Computed properties of Mg4SnTe4Se (Cm)

This crystal was derived from Cd4SnTe5 (Imm2; itself made from PbCd4Te5 by substitution) by replacing Cd by Mg, then replacing 20% of the Te by Se in an ordered pattern.

We optimised the atoms and lattice with plane-wave HSE06 in VASP, keeping the symmetry. For comparison we relaxed it with r2SCAN (VASP) and the machine-learned potential PET-OMat-S.

Computing times, on virtual CPUs of a shared Intel Xeon server
Method | k-points | One run
HSE06 (VASP) | 3×3×3 | 7.9 min on 4 CPUs
r2SCAN (VASP) | 6×6×6 | 6 min on 2 CPUs
PBEsol0 (VASP) | 3×3×3 | 2.1 min on 12 CPUs
PET-OMat-S | n/a | under 1 s on 1 CPU
One run is the wall time to compute the 10-atom cell from scratch, at fixed geometry with those k-points, plus any analysis of its bands, orbitals and charges, which differs between methods. Semilocal runs correct the energies, forces and stresses of HSE06 (VASP) for a coarse k-mesh, and a single run's time leaves them out.

Spin-orbit coupling is left out of the properties listed below, though the crystal holds Te. The HSE06 k-mesh is coarse, which can put its gap about 0.1 eV off.

The crystal is monoclinic (Cm). Its primitive cell in fractional coordinates:
a, b, c = 4.471, 6.575, 12.553 Å; α, β, γ = 69.48°, 100.26°, 90°
Mg 0.3898 0.6098 0.7795
Mg 0.8033 0.1576 0.6066
Mg 0.2058 0.7909 0.4117
Mg 0.6051 0.4216 0.2102
Sn 0.9889 0.0298 0.9777
Se 0.8878 0.801 0.7757
Te 0.3046 0.4131 0.6091
Te 0.7026 0.048 0.4052
Te 0.1051 0.6783 0.2102
Te 0.507 0.2999 0.0141

Sn has 3 Te at 2.98 to 2.99 Å.

Property | HSE06 | r2SCAN | PET-OMat-S
Band gap (eV) | 2.01 | 1.65 | n/a
Formation energy (eV/atom) | −0.875 | −0.897 | −0.765
Volume per atom (Å³) | 33.93 | 33.92 | 34.87
Bulk modulus (GPa) | n/a | n/a | 30
Harmonic-mean electron mass (m_e) | n/a | 0.843 | n/a
Harmonic-mean hole mass (m_e) | n/a | 1.15 | n/a

In HSE06 the gap is indirect. The hybrid PBEsol0 in the program VASP disagrees on the band gap, giving 2.60 eV.

At 0 K, PET-OMat-S finds no imaginary vibration in a supercell of 40 atoms. Its HSE06 energy of mixing from Mg4SnTe5 and Mg4SnSe5 in the Imm2 structure is −4 meV/atom.